K2AlTlI6 (R3)

This crystal was modelled from K2YTlI6 (R3) by replacing Y by Sc, then replacing Sc by Al.

Method
The geometry is from r2SCAN (our DFT code, 500 eV cutoff) under symmetry constraints. Single-point runs followed with the hybrid HSE06 (VASP). Values from PBEsol (our DFT code) and the machine-learned potential PET-OMat-S follow a separate relaxation.

Computing times, on virtual CPUs of a shared AMD EPYC server
Method | k-points | One run
r2SCAN (our DFT code) | 4×4×4 | 77 s on 1 CPU
PBEsol (our DFT code) | 4×4×4 | 45 s on 1 CPU
SCAN (GPAW) | 4×4×4 | not given
MVS (VASP) | 4×4×4 | not given
HISS (our DFT code) | 2×2×2 | 78 s on 1 CPU
HSE06 (VASP) | 2×2×2 | not given
PET-OMat-S | n/a | under 1 s on 1 CPU
One run is the wall time to compute the 10-atom cell from scratch, at fixed geometry with those k-points, plus any analysis of its bands, orbitals and charges, which differs between methods.

Spin-orbit coupling is left out of the properties listed below, though the crystal holds I and Tl. The formation energy's elemental references include the I2 molecule.

Structure
The crystal is trigonal, R3 (No. 146, hexagonal axes), with a = 8.470 Å, c = 20.828 Å. Its sites are K 3a (0, 0, 0.9908), 3a (0, 0, 0.4773); Al 3a (0, 0, 0.6938); I 9b (0.3742, 0.0924, 0.1028), 9b (0.2909, 0.3807, 0.2813); Tl 3a (0, 0, 0.1999). K has 6 I at 3.52 to 3.69 Å; Al has 6 I at 2.78 to 2.80 Å; Tl has 6 I at 3.38 to 3.50 Å.

Properties
Property | r2SCAN | HSE06 | PBEsol | PET-OMat-S
Band gap (eV) | 2.29 | 2.64 | 1.81 | n/a
Formation energy (eV/atom) | −1.222 | n/a | −1.112 | −1.071
Volume per atom (Å³) | 43.14 | n/a | 40.99 | 44.56
Mean static permittivity | 10.8 | n/a | 11.3 | n/a
Bulk modulus (GPa) | n/a | n/a | 13 | 12
Harmonic-mean electron mass (m_e) | 0.528 | n/a | 0.492 | n/a
Mean electronic permittivity | 3.89 | n/a | 4.51 | n/a
Shear modulus (GPa) | n/a | n/a | 4 | 4

In r2SCAN the gap is indirect; the valence edge is mainly I p; the conduction edge is mainly Al s, I p and Tl p.

Stability
At 0 K, r2SCAN finds no imaginary vibration at the zone centre.